Relaxed structures: TaNbW2

In TaNbW2, every Nb atom was replaced by Ti, V or Mo. Each began in the structure of TaNbW2, and the atoms and the lattice relaxed within its symmetry.

TaNbW2 (P2/m), relaxed in SG4 (VASP):
{"group": "P2/m", "cell": {"a": 2.783, "b": 4.536, "c": 5.312, "beta": 99.93}, "sites": [["Nb", "1a", 0, 0, 0], ["Ta", "1g", 0.5, 0, 0.5], ["W", "2n", 0.2465, 0.5, 0.75]]}

TaNbW2 (P2/m), relaxed in r2SCAN+SOC (our DFT code):
{"group": "P2/m", "cell": {"a": 2.799, "b": 4.559, "c": 5.337, "beta": 99.98}, "sites": [["Nb", "1a", 0, 0, 0], ["Ta", "1g", 0.5, 0, 0.5], ["W", "2n", 0.2455, 0.5, 0.7494]]}

TaNbW2 (P2/m), relaxed in HSE06 (our DFT code):
{"group": "P2/m", "cell": {"a": 2.804, "b": 4.524, "c": 5.328, "beta": 99.62}, "sites": [["Nb", "1a", 0, 0, 0], ["Ta", "1g", 0.5, 0, 0.5], ["W", "2n", 0.2451, 0.5, 0.7502]]}

TaTiW2 (P2/m), relaxed in r2SCAN (our DFT code):
{"group": "P2/m", "cell": {"a": 2.787, "b": 4.5, "c": 5.313, "beta": 99.74}, "sites": [["Ta", "1g", 0.5, 0, 0.5], ["Ti", "1a", 0, 0, 0], ["W", "2n", 0.2567, 0.5, 0.7531]]}

TaTiW2 (P2/m), relaxed in SG4 (VASP):
{"group": "P2/m", "cell": {"a": 2.772, "b": 4.488, "c": 5.277, "beta": 99.73}, "sites": [["Ta", "1g", 0.5, 0, 0.5], ["Ti", "1a", 0, 0, 0], ["W", "2n", 0.2541, 0.5, 0.7531]]}

TaTiW2 (P2/m), relaxed in r2SCAN+SOC (our DFT code):
{"group": "P2/m", "cell": {"a": 2.789, "b": 4.505, "c": 5.306, "beta": 99.76}, "sites": [["Ta", "1g", 0.5, 0, 0.5], ["Ti", "1a", 0, 0, 0], ["W", "2n", 0.2555, 0.5, 0.7527]]}

TaTiW2 (P2/m), relaxed in HSE06 (our DFT code):
{"group": "P2/m", "cell": {"a": 2.781, "b": 4.488, "c": 5.326, "beta": 99.56}, "sites": [["Ta", "1g", 0.5, 0, 0.5], ["Ti", "1a", 0, 0, 0], ["W", "2n", 0.2603, 0.5, 0.7536]]}

TaVW2 (P2/m), relaxed in r2SCAN (our DFT code):
{"group": "P2/m", "cell": {"a": 2.77, "b": 4.419, "c": 5.211, "beta": 99.67}, "sites": [["Ta", "1g", 0.5, 0, 0.5], ["V", "1a", 0, 0, 0], ["W", "2n", 0.2445, 0.5, 0.7557]]}

TaVW2 (P2/m), relaxed in PBEsol (our DFT code):
{"group": "P2/m", "cell": {"a": 2.743, "b": 4.405, "c": 5.189, "beta": 99.7}, "sites": [["Ta", "1g", 0.5, 0, 0.5], ["V", "1a", 0, 0, 0], ["W", "2n", 0.2449, 0.5, 0.7557]]}

TaVW2 (P2/m), relaxed in SG4 (VASP):
{"group": "P2/m", "cell": {"a": 2.746, "b": 4.416, "c": 5.197, "beta": 99.7}, "sites": [["Ta", "1g", 0.5, 0, 0.5], ["V", "1a", 0, 0, 0], ["W", "2n", 0.2445, 0.5, 0.7556]]}

TaVW2 (P2/m), relaxed in r2SCAN+SOC (our DFT code):
{"group": "P2/m", "cell": {"a": 2.767, "b": 4.428, "c": 5.208, "beta": 99.77}, "sites": [["Ta", "1g", 0.5, 0, 0.5], ["V", "1a", 0, 0, 0], ["W", "2n", 0.2435, 0.5, 0.7554]]}

TaVW2 (P2/m), relaxed in HSE06 (our DFT code):
{"group": "P2/m", "cell": {"a": 2.815, "b": 4.384, "c": 5.151, "beta": 99.95}, "sites": [["Ta", "1g", 0.5, 0, 0.5], ["V", "1a", 0, 0, 0], ["W", "2n", 0.2424, 0.5, 0.7564]]}

TaMoW2 (P2/m), relaxed in r2SCAN (our DFT code):
{"group": "P2/m", "cell": {"a": 2.771, "b": 4.519, "c": 5.276, "beta": 100.35}, "sites": [["Mo", "1a", 0, 0, 0], ["Ta", "1g", 0.5, 0, 0.5], ["W", "2n", 0.242, 0.5, 0.7511]]}

TaMoW2 (P2/m), relaxed in SG4 (VASP):
{"group": "P2/m", "cell": {"a": 2.76, "b": 4.498, "c": 5.256, "beta": 100.28}, "sites": [["Mo", "1a", 0, 0, 0], ["Ta", "1g", 0.5, 0, 0.5], ["W", "2n", 0.243, 0.5, 0.7513]]}

TaMoW2 (P2/m), relaxed in r2SCAN+SOC (our DFT code):
{"group": "P2/m", "cell": {"a": 2.774, "b": 4.518, "c": 5.275, "beta": 100.4}, "sites": [["Mo", "1a", 0, 0, 0], ["Ta", "1g", 0.5, 0, 0.5], ["W", "2n", 0.2414, 0.5, 0.751]]}

TaMoW2 (P2/m), relaxed in HSE06 (our DFT code):
{"group": "P2/m", "cell": {"a": 2.773, "b": 4.506, "c": 5.257, "beta": 100.43}, "sites": [["Mo", "1a", 0, 0, 0], ["Ta", "1g", 0.5, 0, 0.5], ["W", "2n", 0.2417, 0.5, 0.7515]]}

TaVW2 (P2/m), held on the lattice of TaNbW2, relaxed in r2SCAN (our DFT code):
{"group": "P2/m", "cell": {"a": 2.804, "b": 4.549, "c": 5.335, "beta": 99.88}, "sites": [["Ta", "1g", 0.5, 0, 0.5], ["V", "1a", 0, 0, 0], ["W", "2n", 0.2448, 0.5, 0.7554]]}

TaVW2 (P2/m), held on the lattice of TaNbW2, relaxed in PBEsol (our DFT code):
{"group": "P2/m", "cell": {"a": 2.779, "b": 4.53, "c": 5.308, "beta": 99.92}, "sites": [["Ta", "1g", 0.5, 0, 0.5], ["V", "1a", 0, 0, 0], ["W", "2n", 0.2453, 0.5, 0.7553]]}

TaVW2 (P2/m), held on the lattice of TaNbW2, relaxed in SG4 (VASP):
{"group": "P2/m", "cell": {"a": 2.783, "b": 4.536, "c": 5.312, "beta": 99.93}, "sites": [["Ta", "1g", 0.5, 0, 0.5], ["V", "1a", 0, 0, 0], ["W", "2n", 0.2449, 0.5, 0.7551]]}

TaVW2 (P2/m), held on the lattice of TaNbW2, relaxed in r2SCAN+SOC (our DFT code):
{"group": "P2/m", "cell": {"a": 2.799, "b": 4.559, "c": 5.337, "beta": 99.98}, "sites": [["Ta", "1g", 0.5, 0, 0.5], ["V", "1a", 0, 0, 0], ["W", "2n", 0.2437, 0.5, 0.7551]]}

TaVW2 (P2/m), held on the lattice of TaNbW2, relaxed in HSE06 (our DFT code):
{"group": "P2/m", "cell": {"a": 2.804, "b": 4.525, "c": 5.328, "beta": 99.62}, "sites": [["Ta", "1g", 0.5, 0, 0.5], ["V", "1a", 0, 0, 0], ["W", "2n", 0.2418, 0.5, 0.7566]]}
